Relaxed structures: In3Ga2AlN6

In In3Ga2AlN6, every N atom was replaced by P, As or Sb. Each began in the structure of In3Ga2AlN6, and the atoms and the lattice relaxed within its symmetry.

In3Ga2AlP6 (P3m1), relaxed in PBEsol (Quantum ESPRESSO):
{"group": "P3m1", "cell": {"a": 3.989, "c": 19.778}, "sites": [["Al", "1a", 0, 0, 0.4999], ["Ga", "1c", "2/3", "1/3", 0.3429], ["Ga", "1c", "2/3", "1/3", 0.6578], ["In", "1a", 0, 0, 0.1768], ["In", "1a", 0, 0, 0.8249], ["In", "1c", "2/3", "1/3", 0.0008], ["P", "1a", 0, 0, 0.3055], ["P", "1a", 0, 0, 0.6202], ["P", "1a", 0, 0, 0.9527], ["P", "1c", "2/3", "1/3", 0.1286], ["P", "1c", "2/3", "1/3", 0.463], ["P", "1c", "2/3", "1/3", 0.777]]}

In3Ga2AlAs6 (P3m1), relaxed in PBEsol (Quantum ESPRESSO):
{"group": "P3m1", "cell": {"a": 4.144, "c": 20.543}, "sites": [["Al", "1a", 0, 0, 0.4998], ["As", "1a", 0, 0, 0.3048], ["As", "1a", 0, 0, 0.6203], ["As", "1a", 0, 0, 0.953], ["As", "1c", "2/3", "1/3", 0.1285], ["As", "1c", "2/3", "1/3", 0.4629], ["As", "1c", "2/3", "1/3", 0.7777], ["Ga", "1c", "2/3", "1/3", 0.3424], ["Ga", "1c", "2/3", "1/3", 0.658], ["In", "1a", 0, 0, 0.1763], ["In", "1a", 0, 0, 0.8253], ["In", "1c", "2/3", "1/3", 0.0008]]}

In3Ga2AlSb6 (P3m1), relaxed in PBEsol (Quantum ESPRESSO):
{"group": "P3m1", "cell": {"a": 4.451, "c": 22.066}, "sites": [["Al", "1a", 0, 0, 0.4997], ["Ga", "1c", "2/3", "1/3", 0.3407], ["Ga", "1c", "2/3", "1/3", 0.6591], ["In", "1a", 0, 0, 0.1755], ["In", "1a", 0, 0, 0.8265], ["In", "1c", "2/3", "1/3", 0.0009], ["Sb", "1a", 0, 0, 0.3033], ["Sb", "1a", 0, 0, 0.6213], ["Sb", "1a", 0, 0, 0.9538], ["Sb", "1c", "2/3", "1/3", 0.1282], ["Sb", "1c", "2/3", "1/3", 0.4617], ["Sb", "1c", "2/3", "1/3", 0.7794]]}
